Relaxed structures: W2S3Se

The amount of N in W2S3Se was varied, by putting it in place of one S atom (site 2 of 3) in cells of 24 and 12 atoms. In each cell the atoms and the lattice relaxed.

N substituting for S (site 2 of 3) in W2S3Se (P21/m), 8.33% N, relaxed in r2SCAN+D3(BJ) (VASP):
24
Lattice="-5.5174 -3.1904 0.0397 5.5174 -3.1904 -0.0397 -0.0922 -3.1904 12.5861" pbc="T T T"
Se -3.311 -3.981 1.493
Se 2.207 -3.995 1.453
S -0.526 -5.583 1.639
N -0.539 -2.393 2.181
W -2.354 -5.583 3.182
W -5.191 -4.072 3.219
W 0.326 -3.904 3.179
W -2.262 -2.393 3.197
S -0.506 -5.583 4.715
S -3.286 -3.979 4.702
S 2.231 -3.997 4.663
S -0.518 -2.393 4.888
S 0.429 -7.177 7.79
S -2.331 -5.583 7.837
S 3.182 -5.583 7.802
S 0.429 -3.989 7.79
W 2.264 -7.18 9.344
W 5.049 -5.583 9.315
W 2.264 -3.986 9.344
W -0.467 -5.583 9.354
S 0.445 -7.178 10.901
S 0.445 -3.988 10.901
Se -2.298 -5.583 11.093
Se 3.212 -5.583 11.05

N substituting for S (site 2 of 3) in W2S3Se (P21/m), 8.33% N, relaxed in rev-vdW-DF2 (VASP):
24
Lattice="-5.521 -3.1932 0.0418 5.521 -3.1932 -0.0418 -0.097 -3.1932 12.5942" pbc="T T T"
Se 2.204 -3.998 1.436
Se -3.317 -3.985 1.478
S -0.531 -5.588 1.628
N -0.543 -2.395 2.178
W -2.359 -5.588 3.188
W -5.196 -4.073 3.223
W 0.325 -3.91 3.182
W -2.271 -2.395 3.201
S -0.509 -5.588 4.735
S -3.291 -3.983 4.725
S 2.23 -4 4.683
S -0.521 -2.395 4.904
S 0.427 -7.184 7.778
S -2.335 -5.588 7.825
S 3.182 -5.588 7.788
S 0.427 -3.992 7.778
W 2.265 -7.187 9.346
W 5.051 -5.588 9.317
W 2.265 -3.99 9.346
W -0.468 -5.588 9.358
S 0.444 -7.184 10.921
S 0.444 -3.992 10.921
Se -2.298 -5.588 11.119
Se 3.214 -5.588 11.074

N substituting for S (site 2 of 3) in W2S3Se (P21/m), 16.7% N, relaxed in r2SCAN+D3(BJ) (VASP):
12
Lattice="0 -3.1705 0 -5.4847 0 0.0684 0.1559 0 -12.6522" pbc="T T T"
Se -3.153 -0.793 -11.173
N -0.366 -2.378 -10.474
W -2.137 -2.378 -9.468
W -5.091 -0.793 -9.449
S -3.167 -0.793 -7.982
S -0.399 -2.378 -7.792
S -2.205 -2.378 -4.774
S -4.941 -0.793 -4.768
W -0.341 -2.378 -3.261
W -3.109 -0.793 -3.215
S -4.912 -0.793 -1.645
Se -2.152 -2.378 -1.503

N substituting for S (site 2 of 3) in W2S3Se (P21/m), 16.7% N, relaxed in rev-vdW-DF2 (VASP):
12
Lattice="0 -3.1741 0 -5.4869 0 0.0735 0.1677 0 -12.6654" pbc="T T T"
Se -3.152 -0.794 -11.196
N -0.365 -2.381 -10.485
W -2.138 -2.381 -9.472
W -5.082 -0.794 -9.45
S -3.16 -0.794 -7.966
S -0.391 -2.381 -7.786
S -2.201 -2.381 -4.797
S -4.938 -0.794 -4.787
W -0.335 -2.381 -3.27
W -3.103 -0.794 -3.221
S -4.906 -0.794 -1.633
Se -2.144 -2.381 -1.487
